Relaxed structures: VO2

Films of VO2 with (100) faces were cut to different thicknesses. Each has the bulk's composition, and bare surfaces. The in-plane lattice was held at the bulk's, and all atoms relaxed.

The (100) surface of VO2 (P42/mnm), 4.6 Å film, spin-polarized, relaxed in PBEsol (VASP):
6
Lattice="4.5398 0 0 0 2.8065 0 0 0 17.1089" pbc="T T F"
O 3.012 0 6.482
V 2.497 1.403 7.478
O 1.301 0 8.203
O 3.571 1.403 8.906
V 0.227 0 9.631
O 0.742 1.403 10.627

The (100) surface of VO2 (P42/mnm), 11.4 Å film, spin-polarized, relaxed in PBEsol (VASP):
15
Lattice="4.5398 0 0 0 2.8065 0 0 0 23.9394" pbc="T T F"
O 2.774 0 6.451
V 2.328 1.403 7.493
O 1.182 0 8.208
O 3.53 1.403 8.758
V 0.004 0 9.725
O 0.932 1.403 10.566
O 3.202 0 11.064
V 2.27 1.403 11.97
O 1.338 0 12.876
O 3.608 1.403 13.373
V 4.536 0 14.214
O 1.01 1.403 15.182
O 3.358 0 15.732
V 2.211 1.403 16.447
O 1.766 0 17.488
